Relaxed structures: IrRhZnGa

The amount of Pd in IrRhZnGa was varied, by putting it in place of one Ir atom in cells of 32 and 16 atoms. In each cell the atoms and the lattice relaxed.

IrRhZnGa (F-43m), relaxed in r2SCAN+SOC:
{"group": "F-43m", "cell": {"a": 5.998}, "sites": [["Ga", "4d", 0.25, 0.25, 0.75], ["Ir", "4b", 0, 0, 0.5], ["Rh", "4a", 0, 0, 0], ["Zn", "4c", 0.25, 0.25, 0.25]]}

Pd substituting for Ir in IrRhZnGa (F-43m), 12.5% Pd, relaxed in r2SCAN:
{"group": "F-43m", "cell": {"a": 12.0}, "sites": [["Ga", "16e", 0.1233, 0.1233, 0.8767], ["Ga", "16e", 0.1249, 0.1249, 0.3751], ["Ir", "4c", 0.25, 0.25, 0.25], ["Ir", "24f", 0, 0, 0.2502], ["Pd", "4d", 0.25, 0.25, 0.75], ["Rh", "4a", 0, 0, 0], ["Rh", "4b", 0, 0, 0.5], ["Rh", "24g", 0.0011, 0.25, 0.75], ["Zn", "16e", 0.1246, 0.1246, 0.6246], ["Zn", "16e", 0.1252, 0.1252, 0.1252]]}

Pd substituting for Ir in IrRhZnGa (F-43m), 12.5% Pd, relaxed in PBEsol:
{"group": "F-43m", "cell": {"a": 11.962}, "sites": [["Ga", "16e", 0.1236, 0.1236, 0.8764], ["Ga", "16e", 0.125, 0.125, 0.375], ["Ir", "4c", 0.25, 0.25, 0.25], ["Ir", "24f", 0, 0, 0.2501], ["Pd", "4d", 0.25, 0.25, 0.75], ["Rh", "4a", 0, 0, 0], ["Rh", "4b", 0, 0, 0.5], ["Rh", "24g", 0.001, 0.25, 0.75], ["Zn", "16e", 0.1247, 0.1247, 0.6247], ["Zn", "16e", 0.1252, 0.1252, 0.1252]]}

Pd substituting for Ir in IrRhZnGa (F-43m), 12.5% Pd, relaxed in r2SCAN+SOC:
{"group": "F-43m", "cell": {"a": 12.002}, "sites": [["Ga", "16e", 0.1234, 0.1234, 0.8766], ["Ga", "16e", 0.1249, 0.1249, 0.3751], ["Ir", "4c", 0.25, 0.25, 0.25], ["Ir", "24f", 0, 0, 0.2501], ["Pd", "4d", 0.25, 0.25, 0.75], ["Rh", "4a", 0, 0, 0], ["Rh", "4b", 0, 0, 0.5], ["Rh", "24g", 0.001, 0.25, 0.75], ["Zn", "16e", 0.1246, 0.1246, 0.6246], ["Zn", "16e", 0.1252, 0.1252, 0.1252]]}

Pd substituting for Ir in IrRhZnGa (F-43m), 12.5% Pd, relaxed in HSE06:
{"group": "F-43m", "cell": {"a": 12.003}, "sites": [["Ga", "16e", 0.1231, 0.1231, 0.8769], ["Ga", "16e", 0.1249, 0.1249, 0.3751], ["Ir", "4c", 0.25, 0.25, 0.25], ["Ir", "24f", 0, 0, 0.2501], ["Pd", "4d", 0.25, 0.25, 0.75], ["Rh", "4a", 0, 0, 0], ["Rh", "4b", 0, 0, 0.5], ["Rh", "24g", 0.0008, 0.25, 0.75], ["Zn", "16e", 0.1245, 0.1245, 0.6245], ["Zn", "16e", 0.1252, 0.1252, 0.1252]]}

Pd substituting for Ir in IrRhZnGa (F-43m), 25% Pd, relaxed in r2SCAN:
{"group": "P-43m", "cell": {"a": 6.004}, "sites": [["Ga", "4e", 0.247, 0.247, 0.753], ["Ir", "3d", 0, 0, 0.5], ["Pd", "1b", 0.5, 0.5, 0.5], ["Rh", "1a", 0, 0, 0], ["Rh", "3c", 0, 0.5, 0.5], ["Zn", "4e", 0.2499, 0.2499, 0.2499]]}

Pd substituting for Ir in IrRhZnGa (F-43m), 25% Pd, relaxed in PBEsol:
{"group": "P-43m", "cell": {"a": 5.983}, "sites": [["Ga", "4e", 0.2475, 0.2475, 0.7525], ["Ir", "3d", 0, 0, 0.5], ["Pd", "1b", 0.5, 0.5, 0.5], ["Rh", "1a", 0, 0, 0], ["Rh", "3c", 0, 0.5, 0.5], ["Zn", "4e", 0.2499, 0.2499, 0.2499]]}

Pd substituting for Ir in IrRhZnGa (F-43m), 25% Pd, relaxed in r2SCAN+SOC:
{"group": "P-43m", "cell": {"a": 6.004}, "sites": [["Ga", "4e", 0.2472, 0.2472, 0.7528], ["Ir", "3d", 0, 0, 0.5], ["Pd", "1b", 0.5, 0.5, 0.5], ["Rh", "1a", 0, 0, 0], ["Rh", "3c", 0, 0.5, 0.5], ["Zn", "4e", 0.2499, 0.2499, 0.2499]]}

Pd substituting for Ir in IrRhZnGa (F-43m), 25% Pd, relaxed in HSE06:
{"group": "P-43m", "cell": {"a": 6.006}, "sites": [["Ga", "4e", 0.2466, 0.2466, 0.7534], ["Ir", "3d", 0, 0, 0.5], ["Pd", "1b", 0.5, 0.5, 0.5], ["Rh", "1a", 0, 0, 0], ["Rh", "3c", 0, 0.5, 0.5], ["Zn", "4e", 0.2498, 0.2498, 0.2498]]}
